Tetragonal LaHfTaO6 from first principles

This crystal was derived from ScHfTaO6 (P42nm) by replacing Sc by La.

How was it computed?
Our DFT code relaxed the cell in r2SCAN, with our DFT code's soft PAW datasets, plane waves to 500 eV, Gaussian smearing of 0.02 eV. That geometry also served for the hybrid HSE06 (our DFT code). A copy was also relaxed with PBEsol (our DFT code).

Computing times, on virtual CPUs of a shared AMD EPYC server
Method | k-points | One run
r2SCAN (our DFT code) | 5×5×2 | 50 s on 1 CPU
PBEsol (our DFT code) | 5×5×2 | 41 s on 1 CPU
TM (VASP) | 5×5×2 | not given
r2SCAN+D3(BJ)-ATM (our DFT code) | 5×5×2 | 27 s on 1 CPU
HSE06 (our DFT code) | 3×3×1 | 44 s on 1 CPU
DD-r2SCANH (VASP) | 3×3×1 | not given
One run is the wall time to compute the 18-atom cell from scratch, at fixed geometry with those k-points, plus any analysis of its bands, orbitals and charges, which differs between methods. One run of DD-r2SCANH (VASP) leaves out the run for its permittivity.

Where are the atoms?
The crystal is tetragonal (P42nm). Its primitive cell in fractional coordinates:
a, b, c = 4.982, 4.982, 10.02 Å; α, β, γ = 90°, 90°, 90°
O 0.1712 0.1712 0.5061
O 0.3288 0.6712 0.0061
O 0.8288 0.8288 0.5061
O 0.6712 0.3288 0.0061
O 0.2049 0.2049 0.8042
O 0.2951 0.7049 0.3042
O 0.7951 0.7951 0.8042
O 0.7049 0.2951 0.3042
O 0.2176 0.2176 0.1899
O 0.2824 0.7176 0.6899
O 0.7824 0.7824 0.1899
O 0.7176 0.2824 0.6899
La 0 0 0.0008
La 0.5 0.5 0.5008
Hf 0 0 0.3335
Hf 0.5 0.5 0.8335
Ta 0 0 0.6682
Ta 0.5 0.5 0.1682

What does the calculation predict?
Property | r2SCAN | HSE06 | PBEsol
Band gap (eV) | 3.84 | 4.92 | 3.36
Formation energy (eV/atom) | −3.478 | n/a | −3.256
Volume per atom (Å³) | 13.81 | n/a | 13.67
Harmonic-mean electron mass (m_e) | n/a | n/a | 2.026

In r2SCAN the valence edge is mainly O p; the conduction edge is mainly Ta d and Hf d.

What is known of its stability?
At 0 K, r2SCAN finds it unstable, with imaginary vibration at the zone centre (down to 42i cm⁻¹).